Relaxed structures: SrRhZnIn

In SrRhZnIn, one Rh atom in 8 was replaced by Ir, Pt or Au. All runs used one cell of 32 atoms, in which the atoms and the lattice relaxed.

SrRhZnIn (R3m), relaxed in PBEsol:
{"group": "R3m", "cell": {"a": 4.382, "c": 17.044}, "sites": [["In", "3a", 0, 0, 0.8047], ["Rh", "3a", 0, 0, 0.2002], ["Sr", "3a", 0, 0, 0.0008], ["Zn", "3a", 0, 0, 0.5437]]}

SrRhZnIn (R3m), relaxed in HSE06:
{"group": "R3m", "cell": {"a": 4.425, "c": 17.431}, "sites": [["In", "3a", 0, 0, 0.194], ["Rh", "3a", 0, 0, 0.7998], ["Sr", "3a", 0, 0, 0.9991], ["Zn", "3a", 0, 0, 0.4579]]}

SrRhZnIn (R3m), relaxed in HISS:
{"group": "R3m", "cell": {"a": 4.422, "c": 17.372}, "sites": [["In", "3a", 0, 0, 0.1928], ["Rh", "3a", 0, 0, 0.8], ["Sr", "3a", 0, 0, 0.9985], ["Zn", "3a", 0, 0, 0.4593]]}

Ir substituting for Rh in SrRhZnIn (R3m), 1 in 8, relaxed in r2SCAN:
{"group": "R3m", "cell": {"a": 8.807, "c": 34.758}, "sites": [["In", "3a", 0, 0, 0.4031], ["In", "3a", 0, 0, 0.9025], ["In", "9b", 0.0013, 0.5007, 0.4025], ["In", "9b", 0.1668, 0.3337, 0.2361], ["Ir", "3a", 0, 0, 0.1007], ["Rh", "3a", 0, 0, 0.6007], ["Rh", "9b", 0, 0.5, 0.6003], ["Rh", "9b", 0.0006, 0.5003, 0.0999], ["Sr", "3a", 0, 0, 0.0007], ["Sr", "3a", 0, 0, 0.5004], ["Sr", "9b", 0.1667, 0.3334, 0.3336], ["Sr", "9b", 0.1684, 0.3368, 0.8333], ["Zn", "3a", 0, 0, 0.2713], ["Zn", "3a", 0, 0, 0.7714], ["Zn", "9b", 0.0004, 0.5002, 0.7717], ["Zn", "9b", 0.1668, 0.3336, 0.6047]]}

Ir substituting for Rh in SrRhZnIn (R3m), 1 in 8, relaxed in PBEsol:
{"group": "R3m", "cell": {"a": 8.768, "c": 34.059}, "sites": [["In", "3a", 0, 0, 0.0978], ["In", "3a", 0, 0, 0.5973], ["In", "9b", 0.0005, 0.5003, 0.0976], ["In", "9b", 0.1676, 0.3351, 0.9312], ["Ir", "3a", 0, 0, 0.8995], ["Rh", "3a", 0, 0, 0.3996], ["Rh", "9b", 0.1667, 0.3334, 0.7334], ["Rh", "9b", 0.167, 0.334, 0.2336], ["Sr", "3a", 0, 0, 0.4995], ["Sr", "3a", 0, 0, 0.9991], ["Sr", "9b", 0, 0.5, 0.9996], ["Sr", "9b", 0.0035, 0.5017, 0.4999], ["Zn", "3a", 0, 0, 0.2278], ["Zn", "3a", 0, 0, 0.7283], ["Zn", "9b", 0.0003, 0.5001, 0.728], ["Zn", "9b", 0.1668, 0.3336, 0.5612]]}

Ir substituting for Rh in SrRhZnIn (R3m), 1 in 8, relaxed in HSE06:
{"group": "R3m", "cell": {"a": 8.854, "c": 34.831}, "sites": [["In", "3a", 0, 0, 0.0972], ["In", "3a", 0, 0, 0.5963], ["In", "9b", 0.0003, 0.5001, 0.0969], ["In", "9b", 0.167, 0.3339, 0.9305], ["Ir", "3a", 0, 0, 0.8998], ["Rh", "3a", 0, 0, 0.3996], ["Rh", "9b", "1/6", "1/3", 0.7333], ["Rh", "9b", 0.167, 0.334, 0.2338], ["Sr", "3a", 0, 0, 0.4992], ["Sr", "3a", 0, 0, 0.9992], ["Sr", "9b", 0.0003, 0.5002, 0.9995], ["Sr", "9b", 0.0038, 0.5019, 0.4998], ["Zn", "3a", 0, 0, 0.229], ["Zn", "3a", 0, 0, 0.7288], ["Zn", "9b", 0.0003, 0.5002, 0.7289], ["Zn", "9b", 0.1669, 0.3339, 0.5618]]}

Ir substituting for Rh in SrRhZnIn (R3m), 1 in 8, relaxed in HISS:
{"group": "R3m", "cell": {"a": 8.855, "c": 34.642}, "sites": [["In", "3a", 0, 0, 0.0966], ["In", "3a", 0, 0, 0.5955], ["In", "9b", 0.0003, 0.5002, 0.0963], ["In", "9b", 0.1668, 0.3336, 0.9298], ["Ir", "3a", 0, 0, 0.9004], ["Rh", "3a", 0, 0, 0.3996], ["Rh", "9b", 0.1667, 0.3334, 0.7333], ["Rh", "9b", 0.1669, 0.3338, 0.2345], ["Sr", "3a", 0, 0, 0.4988], ["Sr", "3a", 0, 0, 0.9988], ["Sr", "9b", 0.0004, 0.5002, 0.9991], ["Sr", "9b", 0.0039, 0.5019, 0.4994], ["Zn", "3a", 0, 0, 0.2299], ["Zn", "3a", 0, 0, 0.7297], ["Zn", "9b", 0.0003, 0.5001, 0.7297], ["Zn", "9b", 0.167, 0.334, 0.5625]]}

Pt substituting for Rh in SrRhZnIn (R3m), 1 in 8, relaxed in r2SCAN:
{"group": "R3m", "cell": {"a": 8.815, "c": 34.754}, "sites": [["In", "3a", 0, 0, 0.0976], ["In", "3a", 0, 0, 0.5976], ["In", "9b", 0.0007, 0.5003, 0.0974], ["In", "9b", 0.1691, 0.3381, 0.9308], ["Pt", "3a", 0, 0, 0.898], ["Rh", "3a", 0, 0, 0.3994], ["Rh", "9b", 0.1668, 0.3336, 0.7333], ["Rh", "9b", 0.1668, 0.3336, 0.2329], ["Sr", "3a", 0, 0, 0.5], ["Sr", "3a", 0, 0, 0.9999], ["Sr", "9b", 0.0002, 0.5001, 0.4997], ["Sr", "9b", 0.167, 0.3341, 0.3331], ["Zn", "3a", 0, 0, 0.2272], ["Zn", "3a", 0, 0, 0.7291], ["Zn", "9b", 0, 0.5, 0.7288], ["Zn", "9b", 0.0022, 0.5011, 0.2287]]}

Pt substituting for Rh in SrRhZnIn (R3m), 1 in 8, relaxed in PBEsol:
{"group": "R3m", "cell": {"a": 8.775, "c": 34.072}, "sites": [["In", "3a", 0, 0, 0.402], ["In", "3a", 0, 0, 0.902], ["In", "9b", 0.0047, 0.5024, 0.402], ["In", "9b", 0.167, 0.3341, 0.2356], ["Pt", "3a", 0, 0, 0.1019], ["Rh", "3a", 0, 0, 0.6003], ["Rh", "9b", 0.0001, 0.5001, 0.1003], ["Rh", "9b", 0.0003, 0.5001, 0.5997], ["Sr", "3a", 0, 0, 0.0002], ["Sr", "3a", 0, 0, 0.5002], ["Sr", "9b", 0.0008, 0.5004, 0.0003], ["Sr", "9b", 0.1667, 0.3334, 0.8338], ["Zn", "3a", 0, 0, 0.2714], ["Zn", "3a", 0, 0, 0.7733], ["Zn", "9b", 0.1667, 0.3334, 0.6051], ["Zn", "9b", 0.1678, 0.3355, 0.1051]]}

Pt substituting for Rh in SrRhZnIn (R3m), 1 in 8, relaxed in HSE06:
{"group": "R3m", "cell": {"a": 8.867, "c": 34.804}, "sites": [["In", "3a", 0, 0, 0.4027], ["In", "3a", 0, 0, 0.9027], ["In", "9b", 0.0056, 0.5028, 0.4029], ["In", "9b", 0.1671, 0.3343, 0.2363], ["Pt", "3a", 0, 0, 0.1015], ["Rh", "3a", 0, 0, 0.6004], ["Rh", "9b", 0.0002, 0.5001, 0.5997], ["Rh", "9b", 0.0006, 0.5003, 0.1002], ["Sr", "3a", 0, 0, 0.0004], ["Sr", "3a", 0, 0, 0.5002], ["Sr", "9b", 0.0002, 0.5001, 0.5006], ["Sr", "9b", 0.0008, 0.5004, 0.0005], ["Zn", "3a", 0, 0, 0.2706], ["Zn", "3a", 0, 0, 0.7726], ["Zn", "9b", 0.1667, 0.3334, 0.6043], ["Zn", "9b", 0.1677, 0.3354, 0.1042]]}

Pt substituting for Rh in SrRhZnIn (R3m), 1 in 8, relaxed in HISS:
{"group": "R3m", "cell": {"a": 8.856, "c": 34.714}, "sites": [["In", "3a", 0, 0, 0.4032], ["In", "3a", 0, 0, 0.9033], ["In", "9b", 0.0054, 0.5027, 0.9034], ["In", "9b", 0.1671, 0.3342, 0.7368], ["Pt", "3a", 0, 0, 0.6012], ["Rh", "3a", 0, 0, 0.1004], ["Rh", "9b", 0.0001, 0.5001, 0.0996], ["Rh", "9b", 0.0008, 0.5004, 0.6001], ["Sr", "3a", 0, 0, 0.0005], ["Sr", "3a", 0, 0, 0.5005], ["Sr", "9b", 0.0003, 0.5002, 0.0009], ["Sr", "9b", 0.0008, 0.5004, 0.5008], ["Zn", "3a", 0, 0, 0.2719], ["Zn", "3a", 0, 0, 0.77], ["Zn", "9b", 0.1667, 0.3334, 0.1036], ["Zn", "9b", 0.1675, 0.335, 0.6036]]}

Au substituting for Rh in SrRhZnIn (R3m), 1 in 8, relaxed in r2SCAN:
{"group": "R3m", "cell": {"a": 8.846, "c": 34.704}, "sites": [["Au", "3a", 0, 0, 0.6038], ["In", "3a", 0, 0, 0.4025], ["In", "3a", 0, 0, 0.902], ["In", "9b", 0.009, 0.5045, 0.9025], ["In", "9b", 0.1669, 0.3338, 0.7358], ["Rh", "3a", 0, 0, 0.1005], ["Rh", "9b", 0.0003, 0.5001, 0.0998], ["Rh", "9b", 0.1669, 0.3338, 0.9337], ["Sr", "3a", 0, 0, 0.0004], ["Sr", "3a", 0, 0, 0.4993], ["Sr", "9b", 0.0015, 0.5008, 0.5], ["Sr", "9b", 0.0054, 0.5027, 0.0013], ["Zn", "3a", 0, 0, 0.2734], ["Zn", "3a", 0, 0, 0.7704], ["Zn", "9b", 0.0004, 0.5002, 0.7707], ["Zn", "9b", 0.1703, 0.3405, 0.6046]]}

Au substituting for Rh in SrRhZnIn (R3m), 1 in 8, relaxed in PBEsol:
{"group": "R3m", "cell": {"a": 8.805, "c": 34.011}, "sites": [["Au", "3a", 0, 0, 0.6039], ["In", "3a", 0, 0, 0.4022], ["In", "3a", 0, 0, 0.9016], ["In", "9b", 0.0083, 0.5041, 0.9019], ["In", "9b", 0.1668, 0.3337, 0.7355], ["Rh", "3a", 0, 0, 0.1], ["Rh", "9b", 0.0003, 0.5001, 0.0995], ["Rh", "9b", 0.1669, 0.3339, 0.9336], ["Sr", "3a", 0, 0, 0.0004], ["Sr", "3a", 0, 0, 0.4995], ["Sr", "9b", 0.0015, 0.5008, 0.5002], ["Sr", "9b", 0.0059, 0.5029, 0.0013], ["Zn", "3a", 0, 0, 0.2735], ["Zn", "3a", 0, 0, 0.771], ["Zn", "9b", 0.0003, 0.5002, 0.7713], ["Zn", "9b", 0.17, 0.34, 0.6051]]}

Au substituting for Rh in SrRhZnIn (R3m), 1 in 8, relaxed in HSE06:
{"group": "R3m", "cell": {"a": 8.902, "c": 34.748}, "sites": [["Au", "3a", 0, 0, 0.1033], ["In", "3a", 0, 0, 0.4022], ["In", "3a", 0, 0, 0.9029], ["In", "9b", 0.0101, 0.5051, 0.4028], ["In", "9b", 0.1669, 0.3339, 0.2362], ["Rh", "3a", 0, 0, 0.6002], ["Rh", "9b", 0.0002, 0.5001, 0.5994], ["Rh", "9b", 0.1668, 0.3335, 0.4334], ["Sr", "3a", 0, 0, 0.5005], ["Sr", "3a", 0, 0, 0.9995], ["Sr", "9b", 0.0013, 0.5007, 0.0004], ["Sr", "9b", 0.0065, 0.5032, 0.5016], ["Zn", "3a", 0, 0, 0.2702], ["Zn", "3a", 0, 0, 0.7731], ["Zn", "9b", 0.0004, 0.5002, 0.2704], ["Zn", "9b", 0.1703, 0.3406, 0.1042]]}

Au substituting for Rh in SrRhZnIn (R3m), 1 in 8, relaxed in HISS:
{"group": "R3m", "cell": {"a": 8.892, "c": 34.637}, "sites": [["Au", "3a", 0, 0, 0.897], ["In", "3a", 0, 0, 0.0967], ["In", "3a", 0, 0, 0.5973], ["In", "9b", 0.0007, 0.5004, 0.0966], ["In", "9b", 0.1715, 0.3429, 0.9299], ["Rh", "3a", 0, 0, 0.3997], ["Rh", "9b", 0.1667, 0.3334, 0.2333], ["Rh", "9b", 0.1668, 0.3336, 0.734], ["Sr", "3a", 0, 0, 0.0004], ["Sr", "3a", 0, 0, 0.4993], ["Sr", "9b", 0.1673, 0.3345, 0.3326], ["Sr", "9b", 0.17, 0.34, 0.8314], ["Zn", "3a", 0, 0, 0.2276], ["Zn", "3a", 0, 0, 0.7305], ["Zn", "9b", 0.0068, 0.5034, 0.2298], ["Zn", "9b", 0.1668, 0.3337, 0.0636]]}
